Relaxed structures: AlB3N4

Hydrostatic pressure was applied to AlB3N4. The atoms and the lattice relaxed at each pressure.

AlB3N4 (Imm2), at 4 GPa, relaxed in PBE+D3(BJ):
{"group": "Imm2", "cell": {"a": 2.627, "b": 11.682, "c": 4.697}, "sites": [["Al", "2b", 0, 0.5, 0.0211], ["B", "2a", 0, 0, 0.0159], ["B", "4d", 0, 0.2509, 0.3189], ["N", "2a", 0, 0, 0.3059], ["N", "2b", 0, 0.5, 0.3815], ["N", "4d", 0, 0.2473, 0.6523]]}

AlB3N4 (Imm2), at 8 GPa, relaxed in PBE+D3(BJ):
{"group": "Imm2", "cell": {"a": 2.616, "b": 11.108, "c": 4.688}, "sites": [["Al", "2b", 0, 0.5, 0.9775], ["B", "2a", 0, 0, 0.9834], ["B", "4d", 0, 0.2512, 0.6819], ["N", "2a", 0, 0, 0.6938], ["N", "2b", 0, 0.5, 0.6175], ["N", "4d", 0, 0.2465, 0.3487]]}
